Relaxed structures: CdHg2S3

Films of CdHg2S3 with (100) faces were cut to different thicknesses. Each has the bulk's composition, and bare surfaces. Indices refer to the conventional cell of the ordered crystal (Cmc21). On the hexagonal axes of the simpler crystal in which Cd and Hg aren't told apart, (100) is of the type {11-20}. The in-plane lattice was held at the bulk's, and all atoms relaxed.

CdHg2S3 (Cmc21), relaxed in HSE06:
{"group": "Cmc2_1", "cell": {"a": 12.544, "b": 7.244, "c": 6.819}, "sites": [["Cd", "4a", 0, 0.3332, 0.9989], ["Hg", "8b", 0.1665, 0.1672, 0.4999], ["S", "4a", 0, 0.3353, 0.6245], ["S", "8b", 0.166, 0.167, 0.1227]]}

The (100) surface of CdHg2S3 (Cmc21), 6.2 Å film, relaxed in r2SCAN:
12
Lattice="7.2443 0 0 0 6.8216 0 0 0 17.1404" pbc="T T F"
S 2.103 0.987 6.422
S 5.141 4.398 6.422
Hg 3.125 3.13 6.813
Hg 4.119 6.54 6.813
Cd 0.915 0.104 8.57
S 5.801 0.998 8.57
Cd 6.329 3.515 8.57
S 1.443 4.408 8.57
Hg 3.125 3.13 10.327
Hg 4.119 6.54 10.327
S 2.103 0.987 10.719
S 5.141 4.398 10.719

The (100) surface of CdHg2S3 (Cmc21), 6.2 Å film, relaxed in PBEsol:
12
Lattice="7.1786 0 0 0 6.7609 0 0 0 17.1404" pbc="T T F"
S 2.125 0.941 6.414
S 5.054 4.321 6.414
Hg 2.992 3.146 6.869
Hg 4.187 6.526 6.869
Cd 1.014 0.118 8.57
S 5.818 0.961 8.57
Cd 6.165 3.499 8.57
S 1.361 4.342 8.57
Hg 2.992 3.146 10.272
Hg 4.187 6.526 10.272
S 2.125 0.941 10.726
S 5.054 4.321 10.726

The (100) surface of CdHg2S3 (Cmc21), 6.2 Å film, relaxed in HSE06:
12
Lattice="7.2476 0 0 0 6.822 0 0 0 17.1404" pbc="T T F"
S 2.163 0.953 6.407
S 5.085 4.364 6.407
Hg 3.014 3.175 6.819
Hg 4.233 6.586 6.819
Cd 1.002 0.114 8.57
S 5.861 0.968 8.57
Cd 6.246 3.525 8.57
S 1.387 4.379 8.57
Hg 3.014 3.175 10.322
Hg 4.233 6.586 10.322
S 2.163 0.953 10.733
S 5.085 4.364 10.733

The (100) surface of CdHg2S3 (Cmc21), 12.4 Å film, relaxed in r2SCAN:
24
Lattice="7.2443 0 0 0 6.8216 0 0 0 23.3546" pbc="T T F"
S 2.04 0.914 6.454
S 5.205 4.325 6.454
Hg 3.393 2.825 6.699
Hg 3.851 6.235 6.699
S 5.869 0.964 8.396
S 1.376 4.375 8.396
Cd 0.945 0.044 8.74
Cd 6.299 3.455 8.74
Hg 4.8 0.192 10.558
S 2.33 0.985 10.642
Hg 2.445 3.603 10.558
S 4.914 4.395 10.642
S 5.953 0.985 12.712
S 1.292 4.395 12.712
Hg 1.177 0.192 12.796
Hg 6.067 3.603 12.796
Cd 4.567 0.044 14.615
Cd 2.677 3.455 14.615
S 2.247 0.964 14.959
S 4.998 4.375 14.959
Hg 7.015 2.825 16.656
Hg 0.229 6.235 16.656
S 5.662 0.914 16.901
S 1.582 4.325 16.901

The (100) surface of CdHg2S3 (Cmc21), 12.4 Å film, relaxed in PBEsol:
24
Lattice="7.1786 0 0 0 6.7609 0 0 0 23.3546" pbc="T T F"
S 2.194 0.86 6.403
S 4.985 4.24 6.403
Hg 2.918 3.103 6.954
Hg 4.26 6.484 6.954
Cd 1.117 0.048 8.541
S 5.922 0.893 8.545
Cd 6.061 3.428 8.541
S 1.256 4.273 8.545
S 2.354 0.891 10.596
S 4.824 4.271 10.596
Hg 4.778 0.077 10.677
Hg 2.4 3.458 10.677
Hg 1.189 0.077 12.678
Hg 5.989 3.458 12.678
S 5.943 0.891 12.758
S 1.235 4.271 12.758
Cd 4.707 0.048 14.813
S 2.333 0.893 14.81
Cd 2.472 3.428 14.813
S 4.846 4.273 14.81
Hg 6.507 3.103 16.4
Hg 0.671 6.484 16.4
S 5.783 0.86 16.952
S 1.395 4.24 16.952

The (100) surface of CdHg2S3 (Cmc21), 12.4 Å film, relaxed in HSE06:
24
Lattice="7.2476 0 0 0 6.822 0 0 0 23.3546" pbc="T T F"
S 2.069 0.903 6.417
S 5.178 4.314 6.417
Hg 3.305 2.891 6.686
Hg 3.942 6.302 6.686
S 5.884 0.944 8.422
S 1.364 4.355 8.422
Cd 0.979 0.046 8.693
Cd 6.269 3.457 8.693
Hg 4.818 0.172 10.589
S 2.349 0.969 10.628
Hg 2.429 3.583 10.589
S 4.899 4.38 10.628
S 5.973 0.969 12.726
S 1.275 4.38 12.726
Hg 1.195 0.172 12.765
Hg 6.053 3.583 12.765
Cd 4.602 0.046 14.662
Cd 2.645 3.457 14.662
S 2.26 0.944 14.932
S 4.988 4.355 14.932
Hg 6.929 2.891 16.668
Hg 0.318 6.302 16.668
S 5.693 0.903 16.937
S 1.555 4.314 16.937

The (100) surface of CdHg2S3 (Cmc21), 18.6 Å film, relaxed in r2SCAN:
36
Lattice="7.2443 0 0 0 6.8216 0 0 0 29.5688" pbc="T T F"
S 2.043 0.873 6.413
S 5.202 4.284 6.413
Hg 3.382 2.793 6.67
Hg 3.862 6.204 6.67
S 5.874 0.919 8.376
S 1.371 4.329 8.376
Cd 0.954 0.004 8.695
Cd 6.29 3.415 8.695
Hg 4.816 0.137 10.548
Hg 2.429 3.547 10.548
S 2.355 0.938 10.591
S 4.89 4.349 10.591
Hg 1.18 0.088 12.706
S 5.995 0.92 12.695
Hg 6.065 3.499 12.706
S 1.25 4.33 12.695
Cd 4.807 0.078 14.784
S 2.412 0.941 14.784
Cd 2.438 3.489 14.784
S 4.832 4.352 14.784
Hg 1.18 0.088 16.863
S 5.995 0.92 16.874
Hg 6.065 3.499 16.863
S 1.25 4.33 16.874
Hg 4.816 0.137 19.021
S 2.355 0.938 18.978
Hg 2.429 3.547 19.021
S 4.89 4.349 18.978
Cd 0.954 0.004 20.874
Cd 6.29 3.415 20.874
S 5.874 0.919 21.193
S 1.371 4.329 21.193
Hg 3.382 2.793 22.899
Hg 3.862 6.204 22.899
S 2.043 0.873 23.156
S 5.202 4.284 23.156

The (100) surface of CdHg2S3 (Cmc21), 18.6 Å film, relaxed in PBEsol:
36
Lattice="7.1786 0 0 0 6.7609 0 0 0 29.5688" pbc="T T F"
S 2.191 0.838 6.405
S 4.987 4.219 6.405
Hg 2.92 3.081 6.949
Hg 4.259 6.462 6.949
Cd 1.123 0.031 8.55
S 5.927 0.874 8.536
Cd 6.056 3.411 8.55
S 1.252 4.254 8.536
S 2.36 0.868 10.605
S 4.819 4.248 10.605
Hg 4.779 0.051 10.659
Hg 2.4 3.431 10.659
Hg 1.197 0.047 12.701
S 5.968 0.872 12.731
Hg 5.981 3.428 12.701
S 1.21 4.253 12.731
Cd 4.77 0.029 14.784
S 2.397 0.883 14.784
Cd 2.409 3.409 14.784
S 4.781 4.264 14.784
S 5.968 0.872 16.838
S 1.21 4.253 16.838
Hg 1.197 0.047 16.868
Hg 5.981 3.428 16.868
Hg 4.779 0.051 18.91
Hg 2.4 3.431 18.91
S 2.36 0.868 18.964
S 4.819 4.248 18.964
Cd 1.123 0.031 21.019
S 5.927 0.874 21.033
Cd 6.056 3.411 21.019
S 1.252 4.254 21.033
Hg 2.92 3.081 22.62
Hg 4.259 6.462 22.62
S 2.191 0.838 23.164
S 4.987 4.219 23.164
